Magnetic moments of NdNiO3 (Pnma)

The starting structure is Materials Project mp-22106.

VASP relaxed the atoms and the lattice in PBE+U, with PBE PAW potentials (O, Ni_pv, Nd_3), a 520 eV cutoff, Gaussian smearing of 0.05 eV, U = 6.2 eV on Ni d and 4×3×4 k-points along the computed cell's own vectors. r2SCAN was run once at that geometry, with no U, from the same starting spins. The spins are collinear and spin–orbit coupling is left out, so no moment has an orbital part. An atom's moment is the part within a sphere round it, so the atoms' moments needn't add up to the cell's. In a test, such moments on V to Ni lay typically 0.2 to 0.4 μB from measured ordered moments. In a test, a search of spin orders like the one below ended with antiparallel spins for three in four known antiferromagnets, and with parallel ones for seven in eight ferromagnets.

Computing times, on virtual CPUs of a shared Intel Xeon server
Method | k-points | Work | Runs | Total CPU time
PBE+U (VASP) | 4×3×4 | 1 cell of 20 atoms, relaxed | 12 | 10 h
r2SCAN (VASP) | 4×3×4 | 1 cell of 20 atoms, fixed geometry | 1 | 50 min
A total includes any relaxation, mostly from another method's geometry, and further runs for band edges, spin states, other properties or references, whose cells and meshes can differ.

The 4f electrons of Nd are frozen in the core, as in Nd³⁺, so no computed moment includes theirs. By Hund's rules the free ion has 3.27 μB, from spin and orbit together, and a crystal's field can lower that. In a metal, r2SCAN tends to overstate moments. The PBE+U formation energy is against the pure elements, each relaxed by the same method but with no U on Ni. It includes the fitted corrections of Wang et al. (2021) that the Materials Project uses: −0.687 eV for each O and −2.541 eV for each Ni. In a test on known compounds, such values lay typically 0.05 eV per atom from measured enthalpies, and over 0.18 in one case of ten. It doesn't show whether the crystal is stable against other compounds.

Property | Method and value
Net spin moment of the 20-atom cell, without the 4f electrons of Nd | PBE+U gives 4.00 μB, r2SCAN gives 4.00 μB
Formation energy | PBE+U gives −2.442 eV/atom
Volume | PBE+U gives 11.55 Å³ per atom

In PBE+U the state given has parallel spins, and no gap or one of under 0.1 eV. Its spins started with sizes of 3 μB on Ni. The crystal was first relaxed from a start with parallel spins, and two other patterns of signs were then tried at that geometry. The first state is the one given. The nearest other had antiparallel spins that cancel, and lay 114 meV per atom of Ni above it. An order that wasn't tried may lie lower. The relaxation kept the symmetry of the atoms and their starting spins. Any distortions of under 0.02 Å were then averaged out.

The crystal is orthorhombic (Pnma). Its 20-atom cell in extended XYZ format, in Å:
20
Lattice="5.5182 0 0 0 7.7193 0 0 0 5.4248" pbc="T T T"
O 1.603 3.524 3.861
O 4.362 0.335 4.276
O 1.156 4.195 1.149
O 3.915 7.384 1.564
O 3.915 4.195 1.564
O 1.156 7.384 1.149
O 4.362 3.524 4.276
O 1.603 0.335 3.861
O 2.677 1.93 0.434
O 5.436 1.93 2.278
O 0.082 5.789 3.146
O 2.841 5.789 4.991
Ni 0 3.86 2.712
Ni 2.759 0 0
Ni 2.759 3.86 0
Ni 0 0 2.712
Nd 5.235 5.789 0.063
Nd 2.476 5.789 2.65
Nd 3.042 1.93 2.775
Nd 0.283 1.93 5.362

Spin moments in μB, without the 4f electrons of Nd, in the same order of atoms:
PBE+U: −0.12 −0.12 −0.12 −0.12 −0.12 −0.12 −0.12 −0.12 −0.12 −0.12 −0.12 −0.12 1.41 1.41 1.41 1.41 0.01 0.01 0.01 0.01
r2SCAN: −0.01 −0.01 −0.01 −0.01 −0.01 −0.01 −0.01 −0.01 0.00 0.00 0.00 0.00 1.02 1.02 1.02 1.02 0.01 0.01 0.01 0.01

The measured lattice constant a is 5.3816 Å (García-Muñoz et al., 1992; one of 2 reports), while PBE+U gives 5.518 Å. The measured lattice constant b is 7.6101 Å (García-Muñoz et al., 1992; one of 2 reports), while PBE+U gives 7.719 Å. The measured lattice constant c is 5.3888 Å (Lacorre et al., 1991; one of 2 reports), while PBE+U gives 5.425 Å.